Computed properties of MgMnCu4Si2S8 (Pm)

MgMnCu4Si2S8 was built from MgCu2SiS4 (Pmn21) by replacing 50% of the Mg by Mn in an ordered pattern.

How was it computed?
HSE06: hybrid DFT (our DFT code), gave the structure
r2SCAN: meta-GGA DFT (our DFT code), relaxed for itself
AM05+U+SOC: plane-wave DFT (VASP; U = 4 eV on Mn d, U = 5.2 eV on Cu d), at the HSE06 geometry

Computing times, on virtual CPUs of a shared AMD EPYC server
Method | k-points | One run
HSE06 (our DFT code) | 2×3×3 | 3 min on 2 CPUs
r2SCAN (our DFT code) | 3×4×4 | 1.7 min on 2 CPUs
AM05+U+SOC (VASP) | 3×4×4 | not given
TASK (GPAW) | 3×4×4 | not given
mBJ (VASP) | 3×4×4 | not given
DD-r2SCANH (VASP) | 2×2×2 | not given
PBEsol+DMFT (w2dynamics) | 6×6×4 | not given
One run is the wall time to compute the 16-atom cell from scratch, at fixed geometry with those k-points, plus any analysis of its bands, orbitals and charges, which differs between methods. One run of DD-r2SCANH (VASP) leaves out the run for its permittivity. Semilocal runs correct the energies, forces and stresses of HSE06 (our DFT code) for a coarse k-mesh, and a single run's time leaves them out. DMFT's k-points and times are for primitive cells, which can have fewer atoms, and one run covers its bands and all the iterations of its loop.

The formation energy's elemental references include antiferromagnetic fcc Mn and the S8 molecule. The HSE06 k-mesh is coarse, which can put its gap about 0.05 eV off. The spins were started parallel, and another order may lie lower.

Where are the atoms?
The crystal is monoclinic (Pm). Its primitive cell in fractional coordinates:
a, b, c = 7.562, 6.462, 6.199 Å; α, β, γ = 90°, 90°, 90°
Mn 0 0.6547 0.5094
Mg 0.5 0.3458 0.0101
Si 0 0.3228 0.0083
Si 0.5 0.6771 0.5072
S 0 0.6373 0.1142
S 0.5 0.3625 0.6124
S 0 0.3097 0.6633
S 0.5 0.6926 0.1627
S 0.2281 0.1644 0.1272
S 0.2711 0.8347 0.6268
S 0.7719 0.1644 0.1272
S 0.7289 0.8347 0.6268
Cu 0.2471 0.8228 0.9993
Cu 0.2516 0.1769 0.5
Cu 0.7529 0.8228 0.9993
Cu 0.7484 0.1769 0.5

What is known of its stability?
At 0 K, HSE06 finds no imaginary vibration at the zone centre.

What does the calculation predict?
Method | Band gap (eV) | Formation energy (eV/atom) | Spin moment per atom (μB) | Volume per atom (Å³)
HSE06 | 2.81 | −0.816 | 0.31 | 18.93
r2SCAN | 1.53 | −0.803 | 0.31 | 18.51
AM05+U+SOC | 2.15 | n/a | 0.31 | n/a

PBEsol in our DFT code disagrees on the band gap, giving 0.81 eV. Dynamical mean-field theory (PBEsol+DMFT in w2dynamics; U = 6 eV and J = 0.76 eV on Mn d; a static U of 3 eV on S p) describes the paramagnet at 600 K. Such results depend on U and J, and a gap is typically 0.6 eV off. The paramagnet is an insulator, whose states are 2% Mn d just below the gap and 5% just above. It has a gap of about 2.2 eV and unscreened d moments of up to 4.8 μB.